Relaxed structures: HfZr2PtAu2Al3

The amount of Ag in HfZr2PtAu2Al3 was varied, by putting it in place of one Au atom in cells of 36 and 18 atoms. In each cell the atoms and the lattice relaxed.

Ag substituting for Au in HfZr2PtAu2Al3 (Amm2), 12.5% Ag, relaxed in r2SCAN:
36
Lattice="-4.1098 0.0002 6.795 -4.1098 -0.0002 -6.795 0 -11.6768 -0.0004" pbc="T T T"
Hf -4.109 -11.674 -6.781
Pt -4.11 -5.846 -6.139
Zr -4.109 -9.268 -4.179
Zr -4.117 -2.406 -4.184
Hf -4.121 -5.848 -3.385
Au -6.165 -7.762 -2.783
Au -2.055 -7.748 -2.783
Au -6.165 -3.915 -2.791
Ag -2.055 -3.913 -2.787
Pt -4.113 -11.671 -2.744
Al -6.165 -10.245 -1.952
Al -2.055 -10.242 -1.954
Al -6.165 -1.426 -1.954
Al -2.055 -1.423 -1.962
Al -6.165 -5.835 -1.02
Al -2.055 -5.833 -1.02
Zr -4.109 -8.251 -0.777
Zr -4.116 -3.428 -0.778
Hf -4.11 -11.674 0.014
Au -6.165 -9.755 0.616
Au -2.055 -9.756 0.615
Au -6.165 -1.926 0.618
Au -2.055 -1.924 0.601
Pt -4.11 -5.846 0.656
Al -6.165 -7.268 1.448
Al -2.055 -7.272 1.441
Al -6.165 -4.414 1.44
Al -2.055 -4.409 1.43
Al -6.165 -0.006 2.375
Al -2.055 -0.004 2.37
Zr -4.11 -9.267 2.616
Zr -4.103 -2.406 2.611
Hf -4.098 -5.848 3.41
Pt -4.107 -11.67 4.051
Zr -4.11 -8.25 6.018
Zr -4.103 -3.428 6.017

Ag substituting for Au in HfZr2PtAu2Al3 (Amm2), 12.5% Ag, relaxed in PBEsol:
36
Lattice="-4.0797 0.0003 6.7672 -4.0797 -0.0003 -6.7672 0 -11.6241 -0.0004" pbc="T T T"
Hf -4.079 -11.623 -6.754
Pt -4.08 -5.818 -6.116
Zr -4.079 -9.226 -4.16
Zr -4.086 -2.394 -4.165
Hf -4.09 -5.822 -3.371
Au -6.12 -7.727 -2.772
Au -2.04 -7.715 -2.773
Au -6.12 -3.898 -2.779
Ag -2.04 -3.896 -2.775
Pt -4.082 -11.619 -2.735
Al -2.04 -1.429 -1.952
Al -6.12 -10.191 -1.943
Al -2.04 -10.188 -1.945
Al -6.12 -1.43 -1.943
Al -6.12 -5.809 -1.022
Al -2.04 -5.805 -1.024
Zr -4.079 -8.212 -0.773
Zr -4.086 -3.414 -0.772
Hf -4.08 -11.622 0.013
Au -6.12 -9.711 0.612
Au -2.04 -9.712 0.611
Au -6.12 -1.916 0.614
Au -2.04 -1.915 0.599
Pt -4.08 -5.818 0.652
Al -6.12 -7.244 1.443
Al -2.04 -7.247 1.437
Al -6.12 -4.384 1.44
Al -2.04 -4.38 1.429
Al -6.12 -0.005 2.359
Al -2.04 -0.003 2.355
Zr -4.08 -9.226 2.608
Zr -4.073 -2.394 2.602
Hf -4.07 -5.821 3.396
Pt -4.077 -11.619 4.032
Zr -4.08 -8.211 5.995
Zr -4.074 -3.414 5.995

Ag substituting for Au in HfZr2PtAu2Al3 (Amm2), 12.5% Ag, relaxed in HSE06:
36
Lattice="-4.1109 0 6.7844 -4.1109 0 -6.7844 0 -11.6701 0" pbc="T T T"
Hf -4.11 -11.667 -6.766
Pt -4.111 -5.842 -6.137
Zr -4.11 -9.26 -4.173
Zr -4.12 -2.406 -4.181
Hf -4.123 -5.847 -3.375
Au -6.166 -7.762 -2.776
Au -2.055 -7.749 -2.777
Au -6.166 -3.908 -2.784
Ag -2.055 -3.906 -2.78
Pt -4.114 -11.664 -2.748
Al -2.055 -1.423 -1.957
Al -6.166 -10.237 -1.947
Al -2.055 -10.233 -1.949
Al -6.166 -1.427 -1.949
Al -6.166 -5.832 -1.021
Al -2.055 -5.832 -1.019
Zr -4.11 -8.249 -0.776
Zr -4.119 -3.421 -0.775
Hf -4.111 -11.667 0.019
Au -6.166 -9.745 0.617
Au -2.055 -9.745 0.616
Pt -4.111 -5.842 0.648
Au -6.166 -1.931 0.621
Au -2.055 -1.929 0.602
Al -6.166 -7.267 1.447
Al -2.055 -7.272 1.44
Al -6.166 -4.41 1.438
Al -2.055 -4.404 1.431
Al -6.166 -0.006 2.367
Al -2.055 -0.003 2.362
Zr -4.111 -9.26 2.611
Zr -4.102 -2.406 2.604
Hf -4.098 -5.847 3.41
Pt -4.108 -11.664 4.036
Zr -4.111 -8.249 6.009
Zr -4.103 -3.421 6.009

Ag substituting for Au in HfZr2PtAu2Al3 (Amm2), 25% Ag, relaxed in r2SCAN:
18
Lattice="0 -0.0008 -6.7996 -4.1107 5.8365 -3.3991 4.1107 5.8365 -3.3991" pbc="T T T"
Zr -0.006 9.264 -10.98
Hf -4.099 5.829 -10.187
Hf -0.011 5.829 -10.187
Au -2.055 7.758 -9.587
Ag 2.055 7.76 -9.587
Al -2.055 5.827 -7.824
Al 2.055 5.842 -7.819
Zr 0.006 3.427 -7.581
Zr -0.007 8.246 -7.575
Pt -4.107 5.835 -6.143
Pt -0.004 5.835 -6.143
Al -2.055 4.41 -5.355
Al 2.055 4.414 -5.356
Al -2.055 7.268 -5.358
Al 2.055 7.262 -5.361
Zr 0.007 2.409 -4.176
Au -2.055 3.905 -2.788
Au 2.055 3.929 -2.788

Ag substituting for Au in HfZr2PtAu2Al3 (Amm2), 25% Ag, relaxed in PBEsol:
18
Lattice="0 -0.001 -6.7704 -4.0794 5.8099 -3.3843 4.0794 5.8099 -3.3843" pbc="T T T"
Zr -0.005 9.223 -10.931
Hf -4.07 5.802 -10.143
Hf -0.01 5.802 -10.143
Au -2.04 7.722 -9.546
Ag 2.04 7.724 -9.545
Al -2.04 5.802 -7.796
Al 2.04 5.818 -7.793
Zr 0.005 3.413 -7.547
Zr -0.007 8.208 -7.54
Pt -4.076 5.809 -6.119
Pt -0.003 5.809 -6.119
Al -2.04 4.377 -5.332
Al 2.04 4.383 -5.331
Al -2.04 7.244 -5.333
Al 2.04 7.238 -5.33
Zr 0.007 2.398 -4.156
Au -2.04 3.888 -2.777
Au 2.04 3.91 -2.776

Ag substituting for Au in HfZr2PtAu2Al3 (Amm2), 25% Ag, relaxed in HSE06:
18
Lattice="0 -0.0008 -6.7913 -4.1117 5.8324 -3.395 4.1117 5.8324 -3.395" pbc="T T T"
Zr -0.007 9.255 -10.969
Hf -4.099 5.824 -10.17
Hf -0.013 5.824 -10.17
Au -2.056 7.758 -9.573
Ag 2.056 7.759 -9.573
Al -2.056 5.823 -7.818
Al 2.056 5.838 -7.811
Zr 0.007 3.422 -7.574
Zr -0.009 8.244 -7.565
Pt -4.107 5.831 -6.143
Pt -0.004 5.831 -6.143
Al 2.056 7.259 -5.353
Al -2.056 4.405 -5.348
Al 2.056 4.408 -5.348
Al -2.056 7.265 -5.35
Zr 0.009 2.412 -4.17
Au -2.056 3.896 -2.783
Au 2.056 3.922 -2.783
